Relaxed structures: Zr2PtGe2

In Zr2PtGe2, a fraction x of the Zr atoms was replaced by Ta. Every composition used one cell of 10 atoms with 4 of these sites, and the atoms and the lattice relaxed.

Zr2PtGe2 (C2/m), relaxed in r2SCAN (our DFT code):
{"group": "C2/m", "cell": {"a": 10.105, "b": 4.083, "c": 9.885, "beta": 117.17}, "sites": [["Ge", "4i", 0.0408, 0.5, 0.3883], ["Ge", "4i", 0.1407, 0.5, 0.0544], ["Pt", "4i", 0.2151, 0.5, 0.8344], ["Zr", "4i", 0.0064, 0, 0.1803], ["Zr", "4i", 0.1821, 0, 0.6036]]}

Zr2PtGe2 (C2/m), relaxed in PBEsol (our DFT code):
{"group": "C2/m", "cell": {"a": 10.046, "b": 4.065, "c": 9.758, "beta": 117.01}, "sites": [["Ge", "4i", 0.0412, 0.5, 0.389], ["Ge", "4i", 0.1406, 0.5, 0.0563], ["Pt", "4i", 0.2144, 0.5, 0.835], ["Zr", "4i", 0.006, 0, 0.1798], ["Zr", "4i", 0.1822, 0, 0.6038]]}

Zr2PtGe2 (C2/m), relaxed in vdW-DF3-opt2 (Quantum ESPRESSO):
{"group": "C2/m", "cell": {"a": 10.102, "b": 4.073, "c": 9.817, "beta": 117.03}, "sites": [["Ge", "4i", 0.0431, 0.5, 0.3893], ["Ge", "4i", 0.1401, 0.5, 0.0551], ["Pt", "4i", 0.214, 0.5, 0.8339], ["Zr", "4i", 0.0066, 0, 0.1803], ["Zr", "4i", 0.1819, 0, 0.6039]]}

Zr2PtGe2 (C2/m), relaxed in HSE06 (our DFT code):
{"group": "C2/m", "cell": {"a": 10.047, "b": 4.087, "c": 9.851, "beta": 117.2}, "sites": [["Ge", "4i", 0.0394, 0.5, 0.3875], ["Ge", "4i", 0.1411, 0.5, 0.0547], ["Pt", "4i", 0.2167, 0.5, 0.8353], ["Zr", "4i", 0.0048, 0, 0.1798], ["Zr", "4i", 0.1818, 0, 0.6026]]}

Zr3TaPt2Ge4 (Cm), relaxed in PBEsol (our DFT code):
{"group": "Cm", "cell": {"a": 10.219, "b": 3.939, "c": 9.588, "beta": 116.44}, "sites": [["Ge", "2a", 0.0386, 0.5, 0.3922], ["Ge", "2a", 0.1367, 0.5, 0.0593], ["Ge", "2a", 0.3663, 0, 0.9358], ["Ge", "2a", 0.4592, 0, 0.6138], ["Pt", "2a", 0.2075, 0.5, 0.8396], ["Pt", "2a", 0.2928, 0, 0.1589], ["Ta", "2a", 0.4851, 0.5, 0.8159], ["Zr", "2a", 0.0118, 0, 0.1787], ["Zr", "2a", 0.1901, 0, 0.6092], ["Zr", "2a", 0.3119, 0.5, 0.3965]]}

Zr3TaPt2Ge4 (Cm), relaxed in vdW-DF3-opt2 (Quantum ESPRESSO):
{"group": "Cm", "cell": {"a": 10.319, "b": 3.913, "c": 9.683, "beta": 116.37}, "sites": [["Ge", "2a", 0.0418, 0.5, 0.3937], ["Ge", "2a", 0.1357, 0.5, 0.057], ["Ge", "2a", 0.3666, 0, 0.9379], ["Ge", "2a", 0.4579, 0, 0.6122], ["Pt", "2a", 0.2044, 0.5, 0.8381], ["Pt", "2a", 0.2961, 0, 0.1629], ["Ta", "2a", 0.479, 0.5, 0.8116], ["Zr", "2a", 0.015, 0, 0.1805], ["Zr", "2a", 0.1918, 0, 0.6107], ["Zr", "2a", 0.3116, 0.5, 0.3955]]}

Zr3TaPt2Ge4 (Cm), relaxed in HSE06 (our DFT code):
{"group": "Cm", "cell": {"a": 10.307, "b": 3.932, "c": 9.647, "beta": 116.67}, "sites": [["Ge", "2a", 0.0368, 0.5, 0.3918], ["Ge", "2a", 0.1359, 0.5, 0.059], ["Ge", "2a", 0.3666, 0, 0.9359], ["Ge", "2a", 0.4612, 0, 0.6145], ["Pt", "2a", 0.2071, 0.5, 0.8409], ["Pt", "2a", 0.293, 0, 0.1574], ["Ta", "2a", 0.4836, 0.5, 0.8152], ["Zr", "2a", 0.013, 0, 0.1793], ["Zr", "2a", 0.1925, 0, 0.6096], ["Zr", "2a", 0.3103, 0.5, 0.3964]]}

ZrTaPtGe2 (Cm), relaxed in PBEsol (our DFT code):
{"group": "Cm", "cell": {"a": 10.143, "b": 3.905, "c": 9.554, "beta": 116.9}, "sites": [["Ge", "2a", 0.045, 0.5, 0.3938], ["Ge", "2a", 0.1402, 0.5, 0.0593], ["Ge", "2a", 0.365, 0, 0.9402], ["Ge", "2a", 0.4548, 0, 0.6043], ["Pt", "2a", 0.2029, 0.5, 0.8357], ["Pt", "2a", 0.2985, 0, 0.1701], ["Ta", "2a", 0.3077, 0.5, 0.3964], ["Ta", "2a", 0.4776, 0.5, 0.8101], ["Zr", "2a", 0.0186, 0, 0.183], ["Zr", "2a", 0.1896, 0, 0.607]]}

ZrTaPtGe2 (Cm), relaxed in vdW-DF3-opt2 (Quantum ESPRESSO):
{"group": "Cm", "cell": {"a": 10.246, "b": 3.886, "c": 9.638, "beta": 116.91}, "sites": [["Ge", "2a", 0.0474, 0.5, 0.3951], ["Ge", "2a", 0.1395, 0.5, 0.0575], ["Ge", "2a", 0.3659, 0, 0.9418], ["Ge", "2a", 0.4532, 0, 0.6027], ["Pt", "2a", 0.2002, 0.5, 0.8343], ["Pt", "2a", 0.3015, 0, 0.1728], ["Ta", "2a", 0.3068, 0.5, 0.3956], ["Ta", "2a", 0.4729, 0.5, 0.8071], ["Zr", "2a", 0.0219, 0, 0.1846], ["Zr", "2a", 0.1906, 0, 0.6084]]}

ZrTaPtGe2 (Cm), relaxed in HSE06 (our DFT code):
{"group": "Cm", "cell": {"a": 10.206, "b": 3.905, "c": 9.609, "beta": 117.15}, "sites": [["Ge", "2a", 0.042, 0.5, 0.393], ["Ge", "2a", 0.1399, 0.5, 0.0587], ["Ge", "2a", 0.3652, 0, 0.9401], ["Ge", "2a", 0.4566, 0, 0.6054], ["Pt", "2a", 0.2032, 0.5, 0.8361], ["Pt", "2a", 0.2981, 0, 0.1681], ["Ta", "2a", 0.3051, 0.5, 0.3965], ["Ta", "2a", 0.4783, 0.5, 0.8114], ["Zr", "2a", 0.0201, 0, 0.1839], ["Zr", "2a", 0.1915, 0, 0.6068]]}

ZrTa3Pt2Ge4 (Cm), relaxed in PBEsol (our DFT code):
{"group": "Cm", "cell": {"a": 10.42, "b": 3.71, "c": 9.649, "beta": 117.3}, "sites": [["Ge", "2a", 0.0471, 0.5, 0.3992], ["Ge", "2a", 0.1319, 0.5, 0.0513], ["Ge", "2a", 0.3641, 0, 0.9468], ["Ge", "2a", 0.4567, 0, 0.6062], ["Pt", "2a", 0.1908, 0.5, 0.8283], ["Pt", "2a", 0.3058, 0, 0.1677], ["Ta", "2a", 0.0353, 0, 0.1901], ["Ta", "2a", 0.2059, 0, 0.614], ["Ta", "2a", 0.4566, 0.5, 0.8056], ["Zr", "2a", 0.3057, 0.5, 0.3907]]}

ZrTa3Pt2Ge4 (Cm), relaxed in vdW-DF3-opt2 (Quantum ESPRESSO):
{"group": "Cm", "cell": {"a": 10.583, "b": 3.661, "c": 9.781, "beta": 117.44}, "sites": [["Ge", "2a", 0.0495, 0.5, 0.401], ["Ge", "2a", 0.1306, 0.5, 0.0487], ["Ge", "2a", 0.3645, 0, 0.9491], ["Ge", "2a", 0.4554, 0, 0.6047], ["Pt", "2a", 0.1866, 0.5, 0.8264], ["Pt", "2a", 0.3097, 0, 0.1698], ["Ta", "2a", 0.0404, 0, 0.193], ["Ta", "2a", 0.2086, 0, 0.6163], ["Ta", "2a", 0.4503, 0.5, 0.8023], ["Zr", "2a", 0.3044, 0.5, 0.3886]]}

ZrTa3Pt2Ge4 (Cm), relaxed in HSE06 (our DFT code):
{"group": "Cm", "cell": {"a": 10.487, "b": 3.737, "c": 9.654, "beta": 117.89}, "sites": [["Ge", "2a", 0.0405, 0.5, 0.3925], ["Ge", "2a", 0.1355, 0.5, 0.0542], ["Ge", "2a", 0.3684, 0, 0.9471], ["Ge", "2a", 0.4548, 0, 0.6022], ["Pt", "2a", 0.1961, 0.5, 0.8348], ["Pt", "2a", 0.3074, 0, 0.1681], ["Ta", "2a", 0.0428, 0, 0.1937], ["Ta", "2a", 0.2916, 0.5, 0.3859], ["Ta", "2a", 0.4673, 0.5, 0.8126], ["Zr", "2a", 0.1957, 0, 0.6089]]}

Ta2PtGe2 (C2/m), relaxed in PBEsol (our DFT code):
{"group": "C2/m", "cell": {"a": 10.717, "b": 3.536, "c": 9.841, "beta": 119.01}, "sites": [["Ge", "4i", 0.0517, 0.5, 0.404], ["Ge", "4i", 0.1336, 0.5, 0.0464], ["Pt", "4i", 0.1811, 0.5, 0.8233], ["Ta", "4i", 0.0537, 0, 0.1982], ["Ta", "4i", 0.2084, 0, 0.6168]]}

Ta2PtGe2 (C2/m), relaxed in vdW-DF3-opt2 (Quantum ESPRESSO):
{"group": "C2/m", "cell": {"a": 10.836, "b": 3.519, "c": 9.944, "beta": 119.19}, "sites": [["Ge", "4i", 0.0545, 0.5, 0.4052], ["Ge", "4i", 0.1337, 0.5, 0.0455], ["Pt", "4i", 0.1779, 0.5, 0.8213], ["Ta", "4i", 0.056, 0, 0.1986], ["Ta", "4i", 0.209, 0, 0.6188]]}

Ta2PtGe2 (C2/m), relaxed in HSE06 (our DFT code):
{"group": "C2/m", "cell": {"a": 10.727, "b": 3.606, "c": 9.791, "beta": 119.77}, "sites": [["Ge", "4i", 0.0494, 0.5, 0.4027], ["Ge", "4i", 0.1326, 0.5, 0.0494], ["Pt", "4i", 0.1847, 0.5, 0.8289], ["Ta", "4i", 0.052, 0, 0.1984], ["Ta", "4i", 0.2086, 0, 0.6158]]}
